Relaxed structures: ZrTiGe2O8

One point defect at a time was put into ZrTiGe2O8: O vacancy (site 8 of 8); Ti-on-Ge antisite (5-fold site); Ge vacancy (6-fold site). The perfect cell has 36 atoms. Its lattice was held, and the atoms relaxed.

A neutral O vacancy (site 8 of 8) in ZrTiGe2O8 (Cm), 36-atom cell, relaxed in PBEsol:
35
Lattice="-1.8562 -3.8055 6.3673 4.1325 1.9027 6.3849 -5.9887 5.7082 -0.0177" pbc="T T T"
O -3.766 3.784 2.208
O -0.04 0.105 2.562
O -1.956 0.058 3.991
O -1.951 3.74 3.977
O -4.065 1.888 4.291
O -4.038 5.716 4.302
O -5.559 3.816 4.418
Ge -0.084 3.789 4.418
Ge -0.073 0.02 4.453
O 0.451 1.91 4.51
Ge -3.668 3.796 4.648
Ge -3.672 -0.015 4.663
Ge 2.343 1.932 4.694
O -0.343 -0.014 6.206
O -6.302 1.877 6.185
O -0.31 3.848 6.171
O -3.491 -0.146 6.426
O -3.45 3.794 6.406
O 2.552 2.071 6.46
Zr -0.091 3.812 8.037
Zr -0.044 0.008 8.074
Zr -6.033 1.897 8.056
Ti -3.648 0.033 8.219
O 2.038 0.008 8.22
O -3.956 1.893 8.218
Ti 2.358 1.861 8.244
Ti -3.654 3.801 8.201
O 0.386 1.935 8.527
O 0.373 -1.904 8.603
O -1.909 -0.125 8.895
O -1.902 3.813 8.916
O -3.799 3.807 10.37
O 0.095 0.008 10.597
O -1.429 1.883 10.762
Ge -1.943 3.8 10.809

A neutral Ti-on-Ge antisite (5-fold site) in ZrTiGe2O8 (Cm), 36-atom cell, relaxed in PBEsol:
36
Lattice="-1.8562 -3.8055 6.3673 4.1325 1.9027 6.3849 -5.9887 5.7082 -0.0177" pbc="T T T"
O -2.091 1.886 1.848
O -3.753 3.807 2.174
O -0.053 -0.005 2.557
O -1.962 -0.022 4.01
O -1.973 3.811 3.978
O -4.048 1.903 4.247
O -4.078 5.686 4.275
Ge -6.036 1.906 4.421
O 0.35 1.897 4.428
O -5.57 3.796 4.416
Ge -0.129 3.767 4.424
Ge -0.104 0.029 4.459
Ge -3.705 -0.015 4.628
Ge -3.686 3.818 4.637
Ti 2.376 1.904 4.671
O -0.32 -0.023 6.22
O -6.249 1.926 6.199
O -0.335 3.808 6.181
O -3.477 0.003 6.391
O 2.563 1.896 6.419
O -3.459 3.807 6.4
Zr -0.037 3.806 8.042
Zr -0.047 -0.013 8.091
Zr -6.039 1.917 8.068
Ti -3.641 0.013 8.182
O 2.034 0.007 8.247
Ti -3.604 3.802 8.19
O -3.956 1.912 8.253
Ti 2.345 1.901 8.287
O 0.405 -1.899 8.646
O 0.376 1.9 8.614
O -1.914 0 8.895
O -1.874 3.808 8.864
O -3.719 3.82 10.412
O 0.039 0.022 10.644
O -1.457 1.919 10.804

A neutral Ge vacancy (6-fold site) in ZrTiGe2O8 (Cm), 36-atom cell, spin-polarized, relaxed in PBEsol:
35
Lattice="-1.8562 -3.8055 6.3673 4.1325 1.9027 6.3849 -5.9887 5.7082 -0.0177" pbc="T T T"
O -2.087 1.903 1.936
Ti -1.741 -0.007 1.958
O -3.791 3.826 2.083
O 0.046 -0.046 2.507
O -1.822 -0.064 4.037
O -1.962 3.903 4.006
O -3.772 1.918 4.2
O 0.401 1.952 4.359
O -4.031 5.736 4.445
Ge -0.007 0.016 4.469
Ge -0.141 3.836 4.508
Ge -3.581 0.07 4.632
O -5.453 3.914 4.557
Ge -3.63 3.732 4.741
Ge 2.194 1.979 4.81
O -6.25 1.684 5.668
O -0.285 0.276 6.223
O -0.287 3.732 6.283
O -3.341 -0.006 6.415
O 2.579 1.942 6.523
O -3.341 3.784 6.457
Zr -6.104 1.852 7.659
O 0.174 -1.951 8.079
Zr -0.089 0.006 8.081
O -4.107 1.883 8.093
Ti -3.65 -0.028 8.2
Zr -0.139 3.786 8.233
O 1.985 -0.017 8.302
Ti -3.646 3.772 8.28
O 0.413 1.896 8.849
O -1.983 3.664 8.84
O -1.927 0.162 8.97
O -4.203 3.664 10.204
O 0.068 0.037 10.719
O -1.365 1.886 11.085
